Crystal record: CaPt2AlGa (P4/nmm)

This crystal was derived from CaPt2AlSi (P4/nmm) by replacing Si by Ga.

Method
We optimised the atoms and lattice with plane-wave PBEsol in VASP, keeping the symmetry. We then ran the hybrid HSE06 (VASP) on the result. For comparison we relaxed it with the machine-learned potential PET-MAD-S 1.6 and r2SCAN (VASP).

Computing times, on virtual CPUs of a shared Intel Xeon server
Method | k-points | One run
PBEsol (VASP) | 8×8×3 | 2.1 min on 1 CPU
r2SCAN (VASP) | 8×8×3 | 2.7 min on 2 CPUs
MS-B86bl (VASP) | 8×8×3 | 3.3 min on 2 CPUs
HSE06 (VASP) | 8×8×4 | 31 min on 16 CPUs
PET-MAD-S 1.6 | n/a | under 1 s on 1 CPU
One run is the wall time to compute the 10-atom cell from scratch, at fixed geometry with those k-points, plus any analysis of its bands, orbitals and charges, which differs between methods. HSE06 (VASP) takes its exact exchange from every second k-point along each axis.

HSE06 tends to make a metal's bands too wide and its moments too large, so a GGA is often nearer to measurement. The density of states is a broadened average over interpolated bands, and can be 20% or more from the value at the Fermi level itself.

Structure
The crystal is tetragonal (P4/nmm). Its primitive cell in extended XYZ format, in Å:
10
Lattice="4.0677 0 0 0 4.0677 0 0 0 11.0017" pbc="T T T"
Al 0 0 5.501
Al 2.034 2.034 5.501
Ga 2.034 0 9.517
Ga 0 2.034 1.485
Ca 2.034 0 2.696
Ca 0 2.034 8.306
Pt 0 0 0
Pt 2.034 2.034 0
Pt 2.034 0 6.988
Pt 0 2.034 4.013

Stability
At 0 K, PBEsol finds no imaginary vibration at the zone centre.

Properties
Property | PBEsol | HSE06 | PET-MAD-S 1.6 | r2SCAN
Formation energy (eV/atom) | −0.948 | n/a | −1.037 | −1.051
Volume per atom (Å³) | 18.20 | n/a | 18.65 | 18.48
Bulk modulus (GPa) | 120 | n/a | 100 | 119
Density of states at E_F (states/eV per atom) | 0.40 | 0.32 | n/a | 0.39
Shear modulus (GPa) | 40 | n/a | 29 | 41
Debye temperature from elasticity (K) | 260 | n/a | 221 | 265
Highest phonon at Γ (cm⁻¹) | 337 | n/a | 325 | 331

It has no band gap in PBEsol, and the states at the Fermi level are mainly Pt d and Pt p. It has none in HSE06 either.